Relaxed structures: Hf2N2O

Films of Hf2N2O with (100) faces were cut to different thicknesses. Each has the bulk's composition, and bare surfaces. Indices refer to the conventional cell of the ordered crystal (C2/m). The in-plane lattice was held at the bulk's, and all atoms relaxed.

The (100) surface of Hf2N2O (C2/m), 4.4 Å film, relaxed in r2SCAN (VASP):
10
Lattice="3.239 0 0 0 8.1241 0 0 0 16.272" pbc="T T F"
N 0 2.144 6.337
Hf 1.619 3.303 6.757
N 0 7.361 7.058
Hf 1.619 0.404 7.347
O 0 4.53 7.695
O 1.619 2.378 8.577
Hf 0 6.504 8.925
N 1.619 7.67 9.214
Hf 0 3.604 9.514
N 1.619 4.763 9.935

The (100) surface of Hf2N2O (C2/m), 4.4 Å film, relaxed in PBEsol (VASP):
10
Lattice="3.2307 0 0 0 8.1024 0 0 0 16.272" pbc="T T F"
N 0 2.104 6.374
Hf 1.615 3.282 6.773
N 0 7.328 7.06
Hf 1.615 0.4 7.347
O 0 4.514 7.675
O 1.615 2.375 8.597
Hf 0 6.489 8.925
N 1.615 7.663 9.212
Hf 0 3.607 9.499
N 1.615 4.785 9.898

The (100) surface of Hf2N2O (C2/m), 11.1 Å film, relaxed in r2SCAN (VASP):
25
Lattice="3.239 0 0 0 8.1241 0 0 0 22.9155" pbc="T T F"
N 0 1.803 6.567
N 0 7.003 6.806
Hf 1.619 0.078 6.975
Hf 1.619 3.075 7.052
O 0 4.336 7.676
Hf 0 6.23 8.723
O 1.619 2.446 8.899
N 1.619 7.594 8.953
Hf 0 3.444 9.894
N 1.619 4.96 9.852
Hf 1.619 0.352 10.921
N 0 1.616 10.968
O 0 6.907 11.458
N 0 4.075 11.947
Hf 1.619 5.338 11.995
Hf 0 2.247 13.021
N 1.619 0.731 13.064
O 1.619 3.245 14.016
N 1.619 6.221 13.963
Hf 0 7.585 14.192
O 0 1.355 15.24
Hf 1.619 2.616 15.863
Hf 1.619 5.613 15.94
N 0 6.812 16.11
N 0 3.887 16.349

The (100) surface of Hf2N2O (C2/m), 11.1 Å film, relaxed in PBEsol (VASP):
25
Lattice="3.2307 0 0 0 8.1024 0 0 0 22.9155" pbc="T T F"
N 0 1.781 6.6
N 0 6.972 6.826
Hf 1.615 0.073 6.997
Hf 1.615 3.055 7.08
O 0 4.318 7.696
Hf 0 6.208 8.741
O 1.615 2.42 8.924
N 1.615 7.572 8.965
Hf 0 3.435 9.903
N 1.615 4.947 9.851
Hf 1.615 0.349 10.922
N 0 1.611 10.975
O 0 6.889 11.458
N 0 4.065 11.941
Hf 1.615 5.327 11.994
Hf 0 2.241 13.013
N 1.615 0.729 13.064
O 1.615 3.256 13.992
N 1.615 6.206 13.95
Hf 0 7.57 14.175
O 0 1.358 15.22
Hf 1.615 2.62 15.836
Hf 1.615 5.603 15.918
N 0 6.806 16.09
N 0 3.894 16.316

The (100) surface of Hf2N2O (C2/m), 17.7 Å film, relaxed in r2SCAN (VASP):
40
Lattice="3.239 0 0 0 8.1241 0 0 0 29.5591" pbc="T T F"
N 0 1.758 6.576
N 0 6.959 6.784
Hf 1.619 0.038 6.948
Hf 1.619 3.033 7.072
O 0 4.291 7.661
Hf 0 6.217 8.703
O 1.619 2.395 8.929
N 1.619 7.588 8.933
N 1.619 4.93 9.789
Hf 0 3.412 9.902
Hf 1.619 0.426 10.9
N 0 1.659 11.027
O 0 6.95 11.396
Hf 1.619 5.355 11.868
N 0 4.082 11.98
N 1.619 0.782 13.073
Hf 0 2.295 13.18
N 1.619 6.217 13.747
Hf 0 7.521 14.046
O 1.619 3.271 14.292
O 0 1.203 15.267
Hf 1.619 5.078 15.513
N 0 6.381 15.812
Hf 1.619 2.18 16.379
N 0 3.692 16.486
N 1.619 0.392 17.579
Hf 0 7.243 17.691
O 1.619 5.648 18.163
N 1.619 2.815 18.532
Hf 0 4.048 18.659
Hf 1.619 1.062 19.657
N 0 7.668 19.77
O 0 2.079 20.63
N 0 5.011 20.626
Hf 1.619 6.382 20.856
O 1.619 0.183 21.898
Hf 0 1.441 22.487
Hf 0 4.436 22.611
N 1.619 5.64 22.775
N 1.619 2.716 22.983

The (100) surface of Hf2N2O (C2/m), 17.7 Å film, relaxed in PBEsol (VASP):
40
Lattice="3.2307 0 0 0 8.1024 0 0 0 29.5591" pbc="T T F"
N 0 1.735 6.631
N 0 6.926 6.822
Hf 1.615 0.031 6.986
Hf 1.615 3.009 7.126
O 0 4.272 7.7
Hf 0 6.194 8.739
O 1.615 2.363 8.98
N 1.615 7.566 8.963
N 1.615 4.914 9.802
Hf 0 3.406 9.934
Hf 1.615 0.431 10.913
N 0 1.662 11.063
O 0 6.936 11.407
Hf 1.615 5.351 11.88
N 0 4.078 11.996
N 1.615 0.775 13.086
Hf 0 2.287 13.19
N 1.615 6.202 13.755
Hf 0 7.503 14.046
O 1.615 3.262 14.297
O 0 1.2 15.263
Hf 1.615 5.061 15.513
N 0 6.363 15.804
Hf 1.615 2.175 16.369
N 0 3.687 16.473
N 1.615 0.384 17.563
Hf 0 7.214 17.679
O 1.615 5.629 18.153
N 1.615 2.8 18.496
Hf 0 4.031 18.646
Hf 1.615 1.056 19.625
N 0 7.651 19.757
O 0 2.1 20.579
N 0 4.999 20.596
Hf 1.615 6.37 20.82
O 1.615 0.19 21.859
Hf 0 1.453 22.433
Hf 0 4.432 22.573
N 1.615 5.639 22.737
N 1.615 2.727 22.928
